Computed properties of Y2CoIr2Rh (C2/m)

This crystal was derived from Y2Ir3Rh (R-3m) by replacing 33.3% of the Ir by Co in an ordered pattern.

How was it computed?
We optimised the atoms and lattice with plane-wave PBEsol, keeping the symmetry. For comparison we relaxed it with the hybrid HSE06 and the machine-learned potential MACE-MPA-0.

Computing times, on virtual CPUs of a shared Intel Xeon server
Method | k-points | One run
PBEsol | 9×9×9 | 1.8 min on 1 CPU
r2SCAN | 9×9×9 | 3 min on 1 CPU
HSE06 | 7×7×7 | 2.7 min on 4 CPUs
MACE-MPA-0 | n/a | under 1 s on 1 CPU
PBEsol+DMFT (w2dynamics) | 8×8×8 | not given
One run is the wall time to compute the 6-atom cell from scratch, at fixed geometry with those k-points, plus any analysis of its bands, orbitals and charges, which differs between methods. DMFT's k-points and times are for primitive cells, which can have fewer atoms, and one run covers its bands and all the iterations of its loop.

The properties listed below are for a state with no moment on Co. HSE06 tends to make a metal's bands too wide and its moments too large, so a GGA is often nearer to measurement. The density of states is a broadened average over interpolated bands, and can be 20% or more from the value at the Fermi level itself.

Where are the atoms?
Monoclinic, C2/m (No. 12), with a = 8.753 Å, b = 5.291 Å, c = 5.134 Å, β = 122.9°
Y 4i (0.374, 0, 0.128)
Rh 2a (0, 0, 0)
Co 2c (0, 0, 1/2)
Ir 4f (1/4, 1/4, 1/2)

What does the calculation predict?
Property | Method and value
Formation energy (eV/atom) | PBEsol gives −0.662, HSE06 gives −0.601, MACE-MPA-0 gives −0.666
Volume per atom (Å³) | PBEsol gives 16.63, HSE06 gives 16.79, MACE-MPA-0 gives 17.58
Bulk modulus (GPa) | PBEsol gives 190, HSE06 gives 185, MACE-MPA-0 gives 156
Density of states within 0.4 eV of E_F (states/eV per atom) | PBEsol gives 0.94, HSE06 gives 0.60
Shear modulus (GPa) | PBEsol gives 78, HSE06 gives 70, MACE-MPA-0 gives 56
Debye temperature from elasticity (K) | PBEsol gives 332, HSE06 gives 315, MACE-MPA-0 gives 286

It has no band gap in PBEsol, and the states at the Fermi level are mainly Co d and Ir d. It has none in HSE06 either. Dynamical mean-field theory (PBEsol+DMFT in w2dynamics; U = 7.3 eV and J = 0.88 eV on Co d; U = 4.5 eV and J = 0.67 eV on Rh d) describes the paramagnet at 600 K. Such results depend on U and J. The paramagnet is a Fermi liquid. It has a mass enhancement of 1.3 and no large unscreened d moment.

What is known of its stability?
At 0 K, PBEsol finds no imaginary vibration at the zone centre. Its PBEsol energy of mixing from Y2Ir3Rh and Y2Co3Rh in the R-3m structure is −33 meV/atom.